Computed properties of Ag2ZnGeS3Te (Cm)

This crystal was derived from Ag2ZnSnS3Te (Cm) by replacing Sn by Ge.

How was it computed?
We optimised the atoms and lattice with plane-wave r2SCAN in our DFT code, keeping the symmetry. For comparison we relaxed it with the hybrid HSE06 (our DFT code) and PBEsol (our DFT code).

Computing times, on virtual CPUs of a shared AMD EPYC server
Method | k-points | One run
r2SCAN (our DFT code) | 5×5×4 | 72 s on 1 CPU
PBEsol (our DFT code) | 5×5×4 | 46 s on 1 CPU
r2SCAN+rVV10 (VASP) | 5×5×4 | not given
HSE06 (our DFT code) | 3×3×2 | 61 s on 1 CPU
MN15 (VASP) | 3×3×2 | not given
One run is the wall time to compute the 8-atom cell from scratch, at fixed geometry with those k-points, plus any analysis of its bands, orbitals and charges, which differs between methods. Semilocal runs correct the energies, forces and stresses of HSE06 (our DFT code) and MN15 (VASP) for a coarse k-mesh, and a single run's time leaves them out.

Spin-orbit coupling is left out of the properties listed below, though the crystal holds Te. The formation energy's elemental references include the S8 molecule. The HSE06 k-mesh is coarse, which can put its gap about 0.05 eV off.

Where are the atoms?
The crystal is monoclinic (Cm). Its primitive cell in extended XYZ format, in Å:
8
Lattice="3.9732 -3.8167 0.0126 3.9732 3.8167 0.0126 -3.9528 0 6.1496" pbc="T T T"
S -0.059 0 2.028
S 1.977 1.995 4.62
S 1.977 -1.995 4.62
Zn 1.903 0 3.317
Ag 3.935 -2.256 0.02
Ag 3.935 2.256 0.02
Ge -1.92 0 3.262
Te 3.999 0 1.69

What does the calculation predict?
Property | r2SCAN | HSE06 | PBEsol
Band gap (eV) | 0.46 | 1.09 | 0.00
Formation energy (eV/atom) | −0.384 | −0.395 | −0.287
Volume per atom (Å³) | 23.36 | 23.72 | 22.67
Bulk modulus (GPa) | n/a | n/a | 62
Harmonic-mean electron mass (m_e) | 0.141 | 0.166 | n/a
Shear modulus (GPa) | n/a | n/a | 19

In r2SCAN the valence edge is mainly Te p and S p. MN15 typically makes a semiconductor's gap 1.1 eV too wide. The hybrid MN15 in the program VASP disagrees on the band gap, giving 2.74 eV. TM in the program VASP has no result, as its relaxation didn't settle in 14 steps.

What is known of its stability?
At 0 K, r2SCAN finds no imaginary vibration at the zone centre.